Relaxed structures: ZrN

The crystal structure of ZrN was changed from NiAs type to P63mc, C2/m or WC type. The composition was held, and the atoms and the lattice relaxed within each structure's symmetry.

ZrN (P-6m2), relaxed in PBEsol (VASP):
{"group": "P-6m2", "cell": {"a": 3.106, "c": 2.894}, "sites": [["N", "1f", "2/3", "1/3", 0.5], ["Zr", "1a", 0, 0, 0]]}
